Crystal record: InGaP2N4O2 (P1)

InGaP2N4O2 was derived from GaVN2O (Cm; itself made from Si2N2O by substitution) by replacing V by P, then replacing 50% of the Ga by In in an ordered pattern.

Method
We optimised the atoms and lattice with plane-wave PBEsol in Quantum ESPRESSO. We then ran G0W0@PBE (VASP) on the result. For comparison we relaxed it with the machine-learned potential SevenNet-l3i5.

Computing times, on virtual CPUs of a shared server
Method | k-points | One run
PBEsol (Quantum ESPRESSO) | 6×6×5 | 1.9 min on 8 CPUs
mBJ (VASP) | 6×6×5 | not given
HSE06@PBE (GPAW) | 3×3×3 | not given
G0W0@PBE (VASP) | 3×3×2 | not given
SevenNet-l3i5 | n/a | 1 s on 1 CPU
One run is the wall time to compute the 10-atom cell from scratch, at fixed geometry with those k-points, plus any analysis of its bands, orbitals and charges, which differs between methods.

The G0W0@PBE gap is rough, as its k-mesh is coarse. The formation energy's elemental references include orthorhombic P.

Properties
Property | PBEsol | G0W0@PBE | SevenNet-l3i5
Band gap (eV) | 3.05 | 4.83 | n/a
Formation energy (eV/atom) | −0.778 | n/a | −0.676
Volume per atom (Å³) | 12.48 | n/a | 12.83
Bulk modulus (GPa) | n/a | n/a | 106

In PBEsol the gap is indirect; the valence edge is mainly N p and O p.

Stability
At 0 K, SevenNet-l3i5 finds no imaginary vibration in a supercell of 80 atoms.

Structure
The crystal is triclinic (P1). Its primitive cell in JSON:
{"lattice_angstrom": [[5.1927, -0.0206, 0.003], [-2.4105, 4.6241, -0.0219], [-0.0563, -0.1206, 5.2089]], "species": ["N", "N", "N", "N", "O", "O", "P", "P", "In", "Ga"], "fractional": [[0.6854, 0.0159, 0.5787], [0.3301, 0.8482, 0.1562], [0.8498, 0.3208, 0.1301], [0.9903, 0.6441, 0.5787], [0.8256, 0.8157, 0.161], [0.3438, 0.3805, 0.7886], [0.6668, 0.0011, 0.278], [0.0021, 0.6477, 0.2786], [0.3244, 0.9948, 0.7719], [0.9816, 0.3312, 0.7637]]}